HfTa4C4P (I4/mmm)

This crystal was modelled from HfZr4C4N (I4/mmm; itself made from ZrC by substitution) by replacing N by P, then replacing Zr by Ta.

VASP relaxed the cell in r2SCAN, with PBE PAW potentials (C, P, Hf_pv, Ta_pv), a 520 eV cutoff, Gaussian smearing of 0.1 eV. A copy was also relaxed with PBEsol (VASP) and the machine-learned potential MACE-MPA-0.

Computing times, on virtual CPUs of a shared Intel Xeon server
Method | k-points | One run
r2SCAN (VASP) | 9×9×9 | 3.7 min on 2 CPUs
PBEsol (VASP) | 9×9×9 | 3.3 min on 1 CPU
SCAN+rVV10 (VASP) | 9×9×9 | 3.8 min on 2 CPUs
LAK (VASP) | 9×9×9 | 5.6 min on 2 CPUs
MACE-MPA-0 | n/a | under 1 s on 1 CPU
One run is the wall time to compute the 10-atom cell from scratch, at fixed geometry with those k-points, plus any analysis of its bands, orbitals and charges, which differs between methods.

A machine-learned potential finds that this structure, once disturbed, distorts and gains at least 101 meV per atom. The formation energy's elemental references include diamond-cubic C and orthorhombic P. The density of states is a broadened average over interpolated bands, and can be 20% or more from the value at the Fermi level itself.

data_HfTa4C4P
_symmetry_space_group_name_H-M 'I4/mmm'
_symmetry_Int_Tables_number 139
_cell_length_a 3.288
_cell_length_b 3.288
_cell_length_c 23.012
_cell_angle_alpha 90
_cell_angle_beta 90
_cell_angle_gamma 90
loop_
_atom_site_label
_atom_site_fract_x
_atom_site_fract_y
_atom_site_fract_z
C1 0 0 0.2976
C2 0 0 0.1051
P1 0 0 0.5
Ta1 0 0 0.2022
Ta2 0 0 0.3899
Hf1 0 0 0

At 0 K, MACE-MPA-0 finds no imaginary vibration in a supercell of 40 atoms.

Property | r2SCAN | PBEsol | MACE-MPA-0
Formation energy (eV/atom) | −0.588 | −0.534 | −0.577
Volume per atom (Å³) | 12.44 | 12.21 | 12.16
Bulk modulus (GPa) | n/a | n/a | 301
Density of states at E_F (states/eV per atom) | 0.32 | 0.33 | n/a

It has no band gap in r2SCAN, and the states at the Fermi level are mainly Ta d.